Relaxed structures: TiB2

In TiB2, one B atom in 16 was replaced by P or Se. All runs used one cell of 24 atoms, in which the atoms and the lattice relaxed.

TiB2 (P6/mmm), relaxed in MS-B86bl (VASP):
{"group": "P6/mmm", "cell": {"a": 3.034, "c": 3.237}, "sites": [["B", "2d", "1/3", "2/3", 0.5], ["Ti", "1a", 0, 0, 0]]}

P substituting for B in TiB2 (P6/mmm), 1 in 16, relaxed in r2SCAN (VASP):
{"group": "P-6m2", "cell": {"a": 6.134, "c": 6.508}, "sites": [["B", "1b", 0, 0, 0.5], ["B", "1e", "2/3", "1/3", 0], ["B", "1f", "2/3", "1/3", 0.5], ["B", "3j", 0.1772, 0.3543, 0], ["B", "3j", 0.5011, 0.0023, 0], ["B", "3k", 0.0012, 0.5006, 0.5], ["B", "3k", 0.1662, 0.3325, 0.5], ["P", "1a", 0, 0, 0], ["Ti", "2h", "1/3", "2/3", 0.2538], ["Ti", "6n", 0.3392, 0.1696, 0.2548]]}

P substituting for B in TiB2 (P6/mmm), 1 in 16, relaxed in PBEsol (VASP):
{"group": "P-6m2", "cell": {"a": 6.119, "c": 6.417}, "sites": [["B", "1b", 0, 0, 0.5], ["B", "1e", "2/3", "1/3", 0], ["B", "1f", "2/3", "1/3", 0.5], ["B", "3j", 0.1774, 0.3549, 0], ["B", "3j", 0.5013, 0.0026, 0], ["B", "3k", 0.0011, 0.5006, 0.5], ["B", "3k", 0.1663, 0.3326, 0.5], ["P", "1a", 0, 0, 0], ["Ti", "2h", "1/3", "2/3", 0.2535], ["Ti", "6n", 0.339, 0.1695, 0.2543]]}

P substituting for B in TiB2 (P6/mmm), 1 in 16, relaxed in MS-B86bl (VASP):
{"group": "P-6m2", "cell": {"a": 6.148, "c": 6.526}, "sites": [["B", "1b", 0, 0, 0.5], ["B", "1e", "2/3", "1/3", 0], ["B", "1f", "2/3", "1/3", 0.5], ["B", "3j", 0.1773, 0.3546, 0], ["B", "3j", 0.5012, 0.0023, 0], ["B", "3k", 0.0011, 0.5006, 0.5], ["B", "3k", 0.1662, 0.3324, 0.5], ["P", "1a", 0, 0, 0], ["Ti", "2h", "1/3", "2/3", 0.2538], ["Ti", "6n", 0.3393, 0.1696, 0.2543]]}

Se substituting for B in TiB2 (P6/mmm), 1 in 16, relaxed in r2SCAN (VASP):
{"group": "P-6m2", "cell": {"a": 6.183, "c": 6.561}, "sites": [["B", "1b", 0, 0, 0.5], ["B", "1e", "2/3", "1/3", 0], ["B", "1f", "2/3", "1/3", 0.5], ["B", "3j", 0.1863, 0.3725, 0], ["B", "3j", 0.5019, 0.0038, 0], ["B", "3k", 0.001, 0.5005, 0.5], ["B", "3k", 0.1656, 0.3312, 0.5], ["Se", "1a", 0, 0, 0], ["Ti", "2h", "1/3", "2/3", 0.2564], ["Ti", "6n", 0.3447, 0.1724, 0.2597]]}

Se substituting for B in TiB2 (P6/mmm), 1 in 16, relaxed in PBEsol (VASP):
{"group": "P-6m2", "cell": {"a": 6.167, "c": 6.459}, "sites": [["B", "1b", 0, 0, 0.5], ["B", "1e", "2/3", "1/3", 0], ["B", "1f", "2/3", "1/3", 0.5], ["B", "3j", 0.1861, 0.3722, 0], ["B", "3j", 0.5022, 0.0044, 0], ["B", "3k", 0.0008, 0.5004, 0.5], ["B", "3k", 0.1657, 0.3314, 0.5], ["Se", "1a", 0, 0, 0], ["Ti", "2h", "1/3", "2/3", 0.2561], ["Ti", "6n", 0.3439, 0.172, 0.2581]]}

Se substituting for B in TiB2 (P6/mmm), 1 in 16, relaxed in MS-B86bl (VASP):
{"group": "P-6m2", "cell": {"a": 6.196, "c": 6.574}, "sites": [["B", "1b", 0, 0, 0.5], ["B", "1e", "2/3", "1/3", 0], ["B", "1f", "2/3", "1/3", 0.5], ["B", "3j", 0.1867, 0.3734, 0], ["B", "3j", 0.5021, 0.0042, 0], ["B", "3k", 0.001, 0.5005, 0.5], ["B", "3k", 0.1656, 0.3313, 0.5], ["Se", "1a", 0, 0, 0], ["Ti", "2h", "1/3", "2/3", 0.257], ["Ti", "6n", 0.344, 0.172, 0.2587]]}
